Relaxed structures: MoAl5

In MoAl5, one Al atom in 30 (site 1 of 3) was replaced by Zn or Pb. All runs used one cell of 36 atoms, in which the atoms and the lattice relaxed.

Zn substituting for Al (site 1 of 3) in MoAl5 (P6322), 1 in 30, relaxed in r2SCAN (VASP):
36
Lattice="7.2847 4.2114 -0.0066 7.2847 -4.2114 0.0066 0 0.0138 -8.8437" pbc="T T T"
Al 5.668 1.43 -8.842
Al 10.532 1.447 -8.838
Al 8.121 2.817 -8.835
Al 4.835 0.002 -6.656
Al 2.436 1.393 -6.65
Al 4.855 -2.797 -6.628
Mo 7.286 -1.4 -6.635
Mo 12.141 -1.39 -6.626
Al 9.714 0.004 -6.635
Al 7.281 1.407 -6.632
Mo 9.702 2.794 -6.605
Al 7.288 4.218 -6.642
Al 6.472 -2.79 -4.418
Al 4.043 -1.405 -4.415
Al 8.897 -1.405 -4.43
Al 1.632 0.007 -4.422
Al 6.477 0.007 -4.422
Al 11.342 0.007 -4.422
Al 4.043 1.419 -4.428
Al 8.897 1.419 -4.414
Al 6.472 2.803 -4.426
Al 7.288 -4.204 -2.201
Mo 9.702 -2.78 -2.239
Al 2.436 -1.379 -2.193
Al 7.281 -1.394 -2.211
Al 4.835 0.012 -2.188
Al 9.714 0.01 -2.208
Mo 7.286 1.414 -2.209
Mo 12.141 1.404 -2.218
Al 4.855 2.81 -2.216
Al 8.121 -2.804 -0.008
Al 5.668 -1.416 -0.002
Al 10.532 -1.433 -0.005
Zn 3.229 0 0
Al 8.085 0 0
Al 12.94 0 0

Zn substituting for Al (site 1 of 3) in MoAl5 (P6322), 1 in 30, relaxed in PBEsol (VASP):
36
Lattice="7.2969 4.2179 -0.0066 7.2969 -4.2179 0.0066 0 0.0139 -8.8454" pbc="T T T"
Al 5.681 1.437 -8.844
Al 10.553 1.459 -8.84
Al 8.14 2.82 -8.837
Al 4.841 0.001 -6.661
Al 2.441 1.393 -6.654
Al 4.863 -2.801 -6.629
Mo 7.298 -1.402 -6.637
Mo 12.162 -1.392 -6.627
Al 9.731 0.003 -6.638
Al 7.293 1.409 -6.634
Mo 9.719 2.799 -6.606
Al 7.3 4.225 -6.643
Al 6.48 -2.789 -4.419
Al 4.048 -1.411 -4.416
Al 8.909 -1.412 -4.431
Al 1.64 0.007 -4.423
Al 6.491 0.007 -4.423
Al 11.367 0.007 -4.423
Al 4.048 1.425 -4.43
Al 8.909 1.426 -4.414
Al 6.48 2.803 -4.427
Al 7.3 -4.211 -2.202
Mo 9.719 -2.785 -2.239
Al 2.441 -1.379 -2.192
Al 7.293 -1.395 -2.212
Al 4.841 0.013 -2.184
Al 9.731 0.011 -2.207
Mo 7.298 1.416 -2.209
Mo 12.162 1.406 -2.218
Al 4.863 2.815 -2.216
Al 8.14 -2.806 -0.009
Al 5.681 -1.423 -0.002
Al 10.553 -1.445 -0.006
Zn 3.228 0 0
Al 8.095 0 0
Al 12.955 0 0

Pb substituting for Al (site 1 of 3) in MoAl5 (P6322), 1 in 30, relaxed in r2SCAN (VASP):
36
Lattice="7.3584 4.2568 -0.001 7.3584 -4.2568 0.001 0 0.0022 -8.871" pbc="T T T"
Al 10.636 1.367 -8.863
Al 5.792 1.48 -8.853
Al 8.139 2.783 -8.851
Al 4.9 -2.829 -6.654
Mo 7.351 -1.411 -6.654
Mo 12.262 -1.416 -6.653
Al 7.361 -4.252 -6.647
Al 9.777 -2.77 -6.607
Al 4.966 0.012 -6.554
Al 9.805 0.013 -6.629
Al 7.368 1.423 -6.639
Mo 9.787 2.799 -6.605
Al 6.524 -2.817 -4.435
Al 4.064 -1.456 -4.433
Al 8.97 -1.426 -4.433
Al 1.655 0.001 -4.435
Al 6.601 0.001 -4.435
Al 11.476 0.001 -4.435
Al 8.97 1.428 -4.438
Al 4.064 1.458 -4.437
Al 6.524 2.819 -4.436
Mo 9.787 -2.797 -2.266
Al 4.966 -0.01 -2.317
Al 9.777 2.772 -2.264
Al 7.368 -1.421 -2.232
Al 9.805 -0.011 -2.242
Mo 7.351 1.413 -2.217
Mo 12.262 1.419 -2.218
Al 4.9 2.831 -2.217
Al 7.361 4.254 -2.224
Al 8.139 -2.781 -0.02
Al 5.792 -1.478 -0.018
Al 10.636 -1.364 -0.008
Pb 3.282 0 0
Al 8.149 0 0
Al 13.057 0 0

Pb substituting for Al (site 1 of 3) in MoAl5 (P6322), 1 in 30, relaxed in PBEsol (VASP):
36
Lattice="7.3714 4.2641 -0.0009 7.3714 -4.2641 0.0009 0 0.0019 -8.8698" pbc="T T T"
Al 10.657 1.374 -8.863
Al 5.8 1.488 -8.854
Al 8.16 2.785 -8.853
Al 4.908 -2.834 -6.653
Mo 7.364 -1.414 -6.654
Mo 12.282 -1.42 -6.652
Al 7.374 -4.26 -6.645
Al 9.796 -2.775 -6.608
Al 4.975 0.013 -6.553
Al 9.822 0.014 -6.628
Al 7.38 1.427 -6.64
Mo 9.804 2.805 -6.605
Al 6.532 -2.816 -4.434
Al 4.067 -1.464 -4.433
Al 8.982 -1.434 -4.432
Al 1.665 0.001 -4.435
Al 6.62 0.001 -4.435
Al 11.502 0.001 -4.435
Al 8.982 1.436 -4.438
Al 4.067 1.466 -4.436
Al 6.532 2.818 -4.436
Mo 9.804 -2.803 -2.265
Al 4.975 -0.011 -2.317
Al 9.796 2.777 -2.262
Al 7.38 -1.425 -2.23
Al 9.822 -0.012 -2.242
Mo 7.364 1.416 -2.216
Mo 12.282 1.421 -2.218
Al 4.908 2.836 -2.217
Al 7.374 4.262 -2.225
Al 8.16 -2.784 -0.017
Al 5.8 -1.486 -0.015
Al 10.657 -1.372 -0.007
Pb 3.287 0 0
Al 8.155 0 0
Al 13.076 0 0
